Trigonal AgAu2Sn from first principles

This crystal was modelled from AgCu2Sn (R3m; itself made from Cu3Sn by substitution) by replacing Cu by Au.

How was it computed?
We optimised the atoms and lattice with plane-wave PBEsol in VASP, keeping the symmetry. For comparison we relaxed it with the machine-learned potential SevenNet-l3i5.

Computing times, on virtual CPUs of a shared server
Method | k-points | One run
PBEsol (VASP) | 10×10×10 | 3.9 min on 2 CPUs
r2SCAN+D3(BJ) (VASP) | 10×10×10 | 6.9 min on 8 CPUs
SevenNet-l3i5 | n/a | under 1 s on 1 CPU
One run is the wall time to compute the 8-atom cell from scratch, at fixed geometry with those k-points, plus any analysis of its bands, orbitals and charges, which differs between methods.

A machine-learned potential finds that this structure, once disturbed, distorts and gains at least 30 meV per atom. The density of states is a broadened average over interpolated bands, and can be 20% or more from the value at the Fermi level itself.

What does the calculation predict?
Property | PBEsol | SevenNet-l3i5
Formation energy (eV/atom) | −0.052 | −0.023
Volume per atom (Å³) | 18.60 | 19.88
Density of states at E_F (states/eV per atom) | 0.24 | n/a

It has no band gap in PBEsol.

What is known of its stability?
At 0 K, SevenNet-l3i5 finds a vibration that is very soft or unstable.

Where are the atoms?
The crystal is trigonal (R3m). Its primitive cell in JSON:
{"lattice_angstrom": [[-4.7124, 0.0, 0.0], [2.3562, -4.081, 0.0], [2.3562, 1.3603, 7.7392]], "species": ["Au", "Au", "Au", "Au", "Ag", "Ag", "Sn", "Sn"], "fractional": [[0.7579, 0.8789, 0.6368], [0.5011, 0.7505, 0.2516], [0.7423, 0.3711, 0.1134], [0.2518, 0.1259, 0.3777], [0.4976, 0.2488, 0.7464], [0.2488, 0.6244, 0.8732], [0.0036, 0.0018, 0.0054], [0.997, 0.4985, 0.4955]]}